Relaxed structures: Cu3CoNi2P3

Biaxial strain was applied to Cu3CoNi2P3 in the (010) plane. Positive strain is tensile. Indices refer to the conventional cell of the ordered crystal (Amm2). On the hexagonal axes of the simpler crystal in which Co and Ni aren't told apart, (010) is of the type {10-10}. The atoms and the rest of the lattice relaxed, so that the only stress is the imposed one.

Cu3CoNi2P3 (Amm2), relaxed in PBE (Quantum ESPRESSO) (doubtful):
{"group": "Amm2", "cell": {"a": 3.527, "b": 10.254, "c": 5.912}, "sites": [["Co", "2b", 0.5, 0, 0.254], ["Cu", "2a", 0, 0, 0.5996], ["Cu", "4d", 0, 0.2096, 0.1973], ["Ni", "4e", 0.5, 0.1268, 0.8729], ["P", "2a", 0, 0, 0.0151], ["P", "4e", 0.5, 0.164, 0.4955]]}

Cu3CoNi2P3 (Amm2), -0.5% biaxial strain in the (010) plane, relaxed in PBE (Quantum ESPRESSO) (doubtful):
{"group": "Amm2", "cell": {"a": 3.51, "b": 10.315, "c": 5.881}, "sites": [["Co", "2b", 0.5, 0, 0.2545], ["Cu", "2a", 0, 0, 0.5996], ["Cu", "4d", 0, 0.2091, 0.1978], ["Ni", "4e", 0.5, 0.1269, 0.873], ["P", "2a", 0, 0, 0.0147], ["P", "4e", 0.5, 0.1643, 0.4949]]}

Cu3CoNi2P3 (Amm2), -1% biaxial strain in the (010) plane, relaxed in PBE (Quantum ESPRESSO) (doubtful):
{"group": "Amm2", "cell": {"a": 3.493, "b": 10.378, "c": 5.852}, "sites": [["Co", "2b", 0.5, 0, 0.255], ["Cu", "2a", 0, 0, 0.5993], ["Cu", "4d", 0, 0.2086, 0.1983], ["Ni", "4e", 0.5, 0.1271, 0.8732], ["P", "2a", 0, 0, 0.0141], ["P", "4e", 0.5, 0.1646, 0.4943]]}

Cu3CoNi2P3 (Amm2), -1.5% biaxial strain in the (010) plane, relaxed in PBE (Quantum ESPRESSO) (doubtful):
{"group": "Amm2", "cell": {"a": 3.475, "b": 10.446, "c": 5.822}, "sites": [["Co", "2b", 0.5, 0, 0.2554], ["Cu", "2a", 0, 0, 0.5995], ["Cu", "4d", 0, 0.2082, 0.1987], ["Ni", "4e", 0.5, 0.1274, 0.8734], ["P", "2a", 0, 0, 0.0136], ["P", "4e", 0.5, 0.1648, 0.4937]]}

Cu3CoNi2P3 (Amm2), -1.5% biaxial strain in the (010) plane, other dimensions held, relaxed in PBE (Quantum ESPRESSO) (doubtful):
{"group": "Amm2", "cell": {"a": 3.475, "b": 10.253, "c": 5.822}, "sites": [["Co", "2b", 0.5, 0, 0.2547], ["Cu", "2a", 0, 0, 0.5985], ["Cu", "4d", 0, 0.2093, 0.1985], ["Ni", "4e", 0.5, 0.1268, 0.8732], ["P", "2a", 0, 0, 0.014], ["P", "4e", 0.5, 0.1646, 0.4947]]}
